Relaxed structures: GeSe2

Biaxial strain was applied to GeSe2 in the (001) plane. Positive strain is tensile. The atoms and the rest of the lattice relaxed, so that the only stress is the imposed one.

GeSe2 (I-42d), relaxed in rVV10 (VASP) (doubtful: it relaxed to a cell whose proportions differ from the given one's by over 8%):
{"group": "I-42d", "cell": {"a": 5.715, "c": 10.193}, "sites": [["Ge", "4a", 0, 0, 0], ["Se", "8d", 0.238, 0.75, 0.625]]}

GeSe2 (I-42d), relaxed in LAK (VASP):
{"group": "I-42d", "cell": {"a": 5.988, "c": 9.794}, "sites": [["Ge", "4a", 0, 0, 0], ["Se", "8d", 0.236, 0.75, 0.125]]}

GeSe2 (I-42d), +0.8% biaxial strain in the (001) plane, relaxed in HSE06 (our DFT code):
{"group": "I-42d", "cell": {"a": 6.059, "c": 9.444}, "sites": [["Ge", "4a", 0, 0, 0], ["Se", "8d", 0.2291, 0.75, 0.125]]}

GeSe2 (I-42d), +0.8% biaxial strain in the (001) plane, relaxed in PBEsol (GPAW):
{"group": "I-42d", "cell": {"a": 5.807, "c": 9.551}, "sites": [["Ge", "4a", 0, 0, 0], ["Se", "8d", 0.2492, 0.75, 0.625]]}

GeSe2 (I-42d), +0.8% biaxial strain in the (001) plane, relaxed in r2SCAN (our DFT code):
{"group": "I-42d", "cell": {"a": 6.005, "c": 9.449}, "sites": [["Ge", "4a", 0, 0, 0], ["Se", "8d", 0.2341, 0.75, 0.125]]}

GeSe2 (I-42d), +0.8% biaxial strain in the (001) plane, relaxed in rVV10 (VASP) (doubtful: it relaxed to a cell whose proportions differ from the given one's by over 8%):
{"group": "I-42d", "cell": {"a": 5.761, "c": 10.098}, "sites": [["Ge", "4a", 0, 0, 0], ["Se", "8d", 0.2403, 0.75, 0.625]]}

GeSe2 (I-42d), +0.8% biaxial strain in the (001) plane, relaxed in LAK (VASP):
{"group": "I-42d", "cell": {"a": 6.035, "c": 9.716}, "sites": [["Ge", "4a", 0, 0, 0], ["Se", "8d", 0.2337, 0.75, 0.125]]}

GeSe2 (I-42d), +1.6% biaxial strain in the (001) plane, relaxed in HSE06 (our DFT code):
{"group": "I-42d", "cell": {"a": 6.107, "c": 9.368}, "sites": [["Ge", "4a", 0, 0, 0], ["Se", "8d", 0.2266, 0.75, 0.125]]}

GeSe2 (I-42d), +1.6% biaxial strain in the (001) plane, relaxed in PBEsol (GPAW):
{"group": "I-42d", "cell": {"a": 5.853, "c": 9.463}, "sites": [["Ge", "4a", 0, 0, 0], ["Se", "8d", 0.2484, 0.75, 0.125]]}

GeSe2 (I-42d), +1.6% biaxial strain in the (001) plane, relaxed in r2SCAN (our DFT code):
{"group": "I-42d", "cell": {"a": 6.053, "c": 9.367}, "sites": [["Ge", "4a", 0, 0, 0], ["Se", "8d", 0.2317, 0.75, 0.125]]}

GeSe2 (I-42d), +1.6% biaxial strain in the (001) plane, relaxed in rVV10 (VASP) (doubtful: it relaxed to a cell whose proportions differ from the given one's by over 8%):
{"group": "I-42d", "cell": {"a": 5.806, "c": 10.002}, "sites": [["Ge", "4a", 0, 0, 0], ["Se", "8d", 0.2426, 0.75, 0.625]]}

GeSe2 (I-42d), +1.6% biaxial strain in the (001) plane, relaxed in LAK (VASP):
{"group": "I-42d", "cell": {"a": 6.083, "c": 9.641}, "sites": [["Ge", "4a", 0, 0, 0], ["Se", "8d", 0.2312, 0.75, 0.125]]}

GeSe2 (I-42d), +2.4% biaxial strain in the (001) plane, relaxed in HSE06 (our DFT code):
{"group": "I-42d", "cell": {"a": 6.155, "c": 9.296}, "sites": [["Ge", "4a", 0, 0, 0], ["Se", "8d", 0.2241, 0.75, 0.125]]}

GeSe2 (I-42d), +2.4% biaxial strain in the (001) plane, relaxed in PBEsol (GPAW):
{"group": "I-42d", "cell": {"a": 5.899, "c": 9.374}, "sites": [["Ge", "4a", 0, 0, 0], ["Se", "8d", 0.246, 0.75, 0.125]]}

GeSe2 (I-42d), +2.4% biaxial strain in the (001) plane, relaxed in r2SCAN (our DFT code):
{"group": "I-42d", "cell": {"a": 6.101, "c": 9.288}, "sites": [["Ge", "4a", 0, 0, 0], ["Se", "8d", 0.2293, 0.75, 0.125]]}

GeSe2 (I-42d), +2.4% biaxial strain in the (001) plane, relaxed in rVV10 (VASP) (doubtful: it relaxed to a cell whose proportions differ from the given one's by over 8%):
{"group": "I-42d", "cell": {"a": 5.852, "c": 9.906}, "sites": [["Ge", "4a", 0, 0, 0], ["Se", "8d", 0.2448, 0.75, 0.625]]}

GeSe2 (I-42d), +2.4% biaxial strain in the (001) plane, relaxed in LAK (VASP):
{"group": "I-42d", "cell": {"a": 6.13, "c": 9.562}, "sites": [["Ge", "4a", 0, 0, 0], ["Se", "8d", 0.2288, 0.75, 0.125]]}

GeSe2 (I-42d), +2.4% biaxial strain in the (001) plane, other dimensions held, relaxed in HSE06 (our DFT code):
{"group": "I-42d", "cell": {"a": 6.155, "c": 9.521}, "sites": [["Ge", "4a", 0, 0, 0], ["Se", "8d", 0.2216, 0.75, 0.125]]}

GeSe2 (I-42d), +2.4% biaxial strain in the (001) plane, other dimensions held, relaxed in PBEsol (GPAW):
{"group": "I-42d", "cell": {"a": 5.899, "c": 9.643}, "sites": [["Ge", "4a", 0, 0, 0], ["Se", "8d", 0.243, 0.75, 0.125]]}

GeSe2 (I-42d), +2.4% biaxial strain in the (001) plane, other dimensions held, relaxed in r2SCAN (our DFT code):
{"group": "I-42d", "cell": {"a": 6.101, "c": 9.534}, "sites": [["Ge", "4a", 0, 0, 0], ["Se", "8d", 0.2267, 0.75, 0.125]]}

GeSe2 (I-42d), +2.4% biaxial strain in the (001) plane, other dimensions held, relaxed in rVV10 (VASP) (doubtful: it relaxed to a cell whose proportions differ from the given one's by over 8%):
{"group": "I-42d", "cell": {"a": 5.852, "c": 10.194}, "sites": [["Ge", "4a", 0, 0, 0], ["Se", "8d", 0.2476, 0.75, 0.625]]}

GeSe2 (I-42d), +2.4% biaxial strain in the (001) plane, other dimensions held, relaxed in LAK (VASP):
{"group": "I-42d", "cell": {"a": 6.13, "c": 9.796}, "sites": [["Ge", "4a", 0, 0, 0], ["Se", "8d", 0.2266, 0.75, 0.125]]}
